Relaxed structures: Au3CuSn4

Films of Au3CuSn4 with (100) faces were cut to different thicknesses. Each has the bulk's composition, and bare surfaces. Indices refer to the conventional cell of the ordered crystal (C2/m). On the hexagonal axes of the simpler crystal in which Cu and Au aren't told apart, (100) is of the type {0001}. The in-plane lattice was held at the bulk's, and all atoms relaxed.

Au3CuSn4 (C2/m), relaxed in PBEsol (GPAW):
{"group": "C2/m", "cell": {"a": 13.082, "b": 4.305, "c": 7.386, "beta": 124.26}, "sites": [["Au", "2d", 0, 0.5, 0.5], ["Au", "4i", 0.2411, 0, 0.2303], ["Cu", "2a", 0, 0, 0], ["Sn", "4i", 0.1138, 0.5, 0.9535], ["Sn", "4i", 0.126, 0, 0.4578]]}

The (100) surface of Au3CuSn4 (C2/m), 16.2 Å film, relaxed in PBEsol (GPAW):
24
Lattice="4.3054 0 0 0 7.3853 0 0 0 28.9668" pbc="T T F"
Au 2.153 3.724 6.631
Sn 2.153 1.234 7.665
Sn 0 4.91 7.742
Au 0 0.024 8.886
Cu 2.153 3.745 9.199
Sn 0 2.529 10.173
Sn 2.153 6.188 10.353
Au 2.153 3.629 11.738
Au 0 0.074 11.807
Sn 0 4.973 13.113
Sn 2.153 1.161 13.239
Cu 0 0.011 14.483
Au 2.153 3.704 14.483
Sn 2.153 6.247 15.727
Sn 0 2.435 15.854
Au 2.153 3.78 17.228
Au 0 7.334 17.16
Sn 2.153 1.22 18.614
Sn 0 4.879 18.794
Cu 2.153 3.663 19.768
Au 0 7.384 20.081
Sn 0 2.498 21.225
Sn 2.153 6.174 21.302
Au 2.153 3.685 22.335
